Relaxed structures: Au6Ag5Sn

The outermost plane of Ag on both faces of a (010) film of Au6Ag5Sn was replaced by Li, Cu or Pd. The film has 24 atoms in its cell. They relaxed, at the in-plane lattice that an earlier step gave it.

A (010) film of Au6Ag5Sn, about 9 Å thick ({11-20} on the underlying hexagonal axes), relaxed in PBEsol (our DFT code):
24
Lattice="9.6276 -0.0008 0 -0.8796 4.9464 0 0 0 20.2845" pbc="T T F"
Ag 0 0 6.592
Ag 4.374 2.473 6.583
Au 7.05 1.235 6.705
Au 1.698 3.711 6.705
Sn 4.814 0 7.795
Au 2.162 1.256 7.873
Ag -0.44 2.473 7.946
Au 6.586 3.689 7.873
Ag 0 0 9.398
Au 7.04 1.298 9.531
Ag 4.374 2.473 9.501
Au 1.708 3.647 9.531
Ag 4.814 0 10.783
Au 2.148 1.174 10.753
Au 6.6 3.771 10.753
Ag -0.44 2.473 10.886
Ag 0 0 12.339
Au 7.025 1.216 12.411
Au 1.723 3.73 12.411
Sn 4.374 2.473 12.489
Au 2.138 1.238 13.58
Au 6.61 3.708 13.58
Ag 4.814 0 13.701
Ag -0.44 2.473 13.692

A (010) film of Au6Ag5Sn, about 9 Å thick ({11-20} on the underlying hexagonal axes), relaxed in LDA (SIESTA):
24
Lattice="9.6276 -0.0008 0 -0.8796 4.9464 0 0 0 20.2845" pbc="T T F"
Ag 4.374 2.473 6.643
Ag 0 0 6.656
Au 7.063 1.245 6.718
Au 1.685 3.701 6.718
Sn 4.814 0 7.818
Au 2.159 1.257 7.919
Au 6.589 3.689 7.919
Ag -0.44 2.473 7.981
Ag 0 0 9.419
Au 7.042 1.283 9.525
Ag 4.374 2.473 9.521
Au 1.706 3.662 9.525
Ag 4.814 0 10.764
Au 2.146 1.189 10.76
Au 6.602 3.756 10.76
Ag -0.44 2.473 10.865
Ag 0 0 12.303
Au 7.029 1.215 12.366
Au 1.719 3.73 12.366
Sn 4.374 2.473 12.466
Ag 4.814 0 13.642
Au 2.125 1.228 13.566
Ag -0.44 2.473 13.628
Au 6.623 3.718 13.566

A (010) film of Au6Ag5Sn, about 9 Å thick ({11-20} on the underlying hexagonal axes), with Li for the outermost Ag, relaxed in PBEsol (our DFT code):
24
Lattice="9.6276 -0.0008 0 -0.8796 4.9464 0 0 0 20.1187" pbc="T T F"
Li 4.374 2.473 6.31
Li 0 0 6.408
Au 7.006 1.265 6.683
Au 1.742 3.68 6.683
Au 2.152 1.225 7.742
Au 6.597 3.721 7.742
Sn 4.814 0 7.807
Ag -0.44 2.473 7.875
Ag 0 0 9.252
Ag 4.374 2.473 9.306
Au 7.048 1.309 9.487
Au 1.7 3.636 9.487
Au 2.14 1.163 10.632
Au 6.608 3.782 10.632
Ag 4.814 0 10.812
Ag -0.44 2.473 10.867
Ag 0 0 12.243
Sn 4.374 2.473 12.312
Au 7.036 1.248 12.377
Au 1.712 3.698 12.377
Au 2.182 1.207 13.435
Au 6.567 3.739 13.435
Li -0.44 2.473 13.711
Li 4.814 0 13.809

A (010) film of Au6Ag5Sn, about 9 Å thick ({11-20} on the underlying hexagonal axes), with Li for the outermost Ag, relaxed in LDA (SIESTA):
24
Lattice="9.6276 -0.0008 0 -0.8796 4.9464 0 0 0 20.1187" pbc="T T F"
Li 4.374 2.473 6.365
Li 0 0 6.464
Au 7.03 1.259 6.706
Au 1.718 3.686 6.706
Sn 4.814 0 7.837
Au 2.146 1.233 7.782
Au 6.602 3.713 7.782
Ag -0.44 2.473 7.927
Ag 0 0 9.265
Ag 4.374 2.473 9.307
Au 7.044 1.303 9.488
Au 1.704 3.643 9.488
Au 2.144 1.17 10.631
Au 6.604 3.776 10.631
Ag 4.814 0 10.811
Ag -0.44 2.473 10.853
Ag 0 0 12.192
Au 7.042 1.239 12.337
Sn 4.374 2.473 12.282
Au 1.706 3.706 12.337
Au 2.158 1.213 13.413
Au 6.59 3.732 13.413
Li -0.44 2.473 13.655
Li 4.814 0 13.754

A (010) film of Au6Ag5Sn, about 9 Å thick ({11-20} on the underlying hexagonal axes), with Cu for the outermost Ag, relaxed in PBEsol (our DFT code):
24
Lattice="9.6276 -0.0008 0 -0.8796 4.9464 0 0 0 20.1187" pbc="T T F"
Au 7.153 1.141 6.641
Au 1.595 3.805 6.641
Cu 0 0 6.782
Cu 4.374 2.473 6.901
Sn 4.814 0 7.595
Au 2.14 1.331 7.722
Au 6.608 3.614 7.722
Ag -0.44 2.473 7.874
Ag 0 0 9.338
Au 7.025 1.326 9.462
Ag 4.374 2.473 9.509
Au 1.723 3.62 9.462
Ag 4.814 0 10.61
Au 2.162 1.146 10.657
Au 6.586 3.799 10.657
Ag -0.44 2.473 10.781
Ag 0 0 12.245
Au 7.048 1.141 12.397
Au 1.7 3.804 12.397
Sn 4.374 2.473 12.524
Cu 4.814 0 13.217
Cu -0.44 2.473 13.336
Au 2.035 1.332 13.478
Au 6.713 3.614 13.478

A (010) film of Au6Ag5Sn, about 9 Å thick ({11-20} on the underlying hexagonal axes), with Cu for the outermost Ag, relaxed in LDA (SIESTA):
24
Lattice="9.6276 -0.0008 0 -0.8796 4.9464 0 0 0 20.1187" pbc="T T F"
Au 7.143 1.18 6.657
Au 1.605 3.766 6.657
Cu 0 0 6.837
Cu 4.374 2.473 6.938
Sn 4.814 0 7.618
Au 2.142 1.301 7.798
Au 6.606 3.644 7.798
Ag -0.44 2.473 7.902
Ag 0 0 9.365
Au 7.032 1.278 9.446
Au 1.717 3.667 9.446
Ag 4.374 2.473 9.517
Ag 4.814 0 10.602
Au 2.156 1.194 10.673
Au 6.592 3.752 10.673
Ag -0.44 2.473 10.754
Ag 0 0 12.216
Au 7.045 1.171 12.321
Au 1.703 3.775 12.321
Sn 4.374 2.473 12.5
Cu 4.814 0 13.181
Cu -0.44 2.473 13.281
Au 2.045 1.292 13.462
Au 6.703 3.653 13.462

A (010) film of Au6Ag5Sn, about 9 Å thick ({11-20} on the underlying hexagonal axes), with Pd for the outermost Ag, relaxed in PBEsol (our DFT code):
24
Lattice="9.6276 -0.0008 0 -0.8796 4.9464 0 0 0 20.1187" pbc="T T F"
Pd 0 0 6.625
Au 7.075 1.236 6.593
Au 1.674 3.71 6.593
Pd 4.374 2.473 6.733
Sn 4.814 0 7.583
Au 2.134 1.243 7.817
Au 6.615 3.702 7.817
Ag -0.44 2.473 7.88
Ag 0 0 9.339
Au 7.025 1.271 9.411
Au 1.723 3.675 9.411
Ag 4.374 2.473 9.484
Ag 4.814 0 10.634
Au 2.163 1.202 10.707
Au 6.585 3.744 10.707
Ag -0.44 2.473 10.78
Ag 0 0 12.239
Au 7.054 1.229 12.302
Au 1.694 3.717 12.302
Sn 4.374 2.473 12.535
Pd 4.814 0 13.386
Au 2.113 1.237 13.525
Pd -0.44 2.473 13.494
Au 6.635 3.709 13.525

A (010) film of Au6Ag5Sn, about 9 Å thick ({11-20} on the underlying hexagonal axes), with Pd for the outermost Ag, relaxed in LDA (SIESTA):
24
Lattice="9.6276 -0.0008 0 -0.8796 4.9464 0 0 0 20.1187" pbc="T T F"
Au 7.097 1.228 6.606
Au 1.651 3.718 6.606
Pd 0 0 6.695
Pd 4.374 2.473 6.79
Sn 4.814 0 7.634
Au 2.133 1.26 7.853
Ag -0.44 2.473 7.906
Au 6.615 3.686 7.853
Ag 0 0 9.36
Au 7.03 1.252 9.408
Au 1.718 3.694 9.408
Ag 4.374 2.473 9.498
Ag 4.814 0 10.621
Au 2.158 1.221 10.71
Au 6.59 3.725 10.71
Ag -0.44 2.473 10.758
Ag 0 0 12.213
Au 7.055 1.212 12.266
Au 1.693 3.733 12.266
Sn 4.374 2.473 12.485
Pd 4.814 0 13.329
Pd -0.44 2.473 13.424
Au 2.091 1.245 13.513
Au 6.657 3.701 13.513
